Relaxed structures: ScVAs2Cl2

Sheets with different numbers of (100) layers were taken from layered ScVAs2Cl2, stacked as in the bulk. Indices refer to the conventional cell of the ordered crystal (Pm). Each sheet stands free in vacuum, and its atoms and in-plane lattice relaxed.

A sheet of ScVAs2Cl2 (Pm), 1 layer, unstable to distortion according to a learned potential, relaxed in PBE+D3(BJ) (GPAW):
6
Lattice="3.2995 0 0 0 6.1721 0 0 0 16.2476" pbc="T T F"
Cl 1.65 0.807 6.201
Cl 0 3.906 6.782
Sc 0 0.087 7.886
V 1.65 3.389 8.514
As 0 2.013 9.709
As 1.65 5.227 9.898

A sheet of ScVAs2Cl2 (Pm), 2 layers, relaxed in PBE+D3(BJ) (GPAW):
12
Lattice="3.3793 0 0 0 5.0997 0 0 0 22.2794" pbc="T T F"
Cl 1.69 5.079 5.227
Cl 0 2.543 6.645
Sc 0 0.015 7.052
V 1.69 2.471 8.384
As 1.69 4.722 9.209
As 0 1.49 9.985
Cl 1.69 1.11 12.905
Cl 0 3.643 12.853
V 1.69 2.894 14.426
Sc 0 0.332 14.571
As 0 2.386 16.356
As 1.69 4.337 16.558
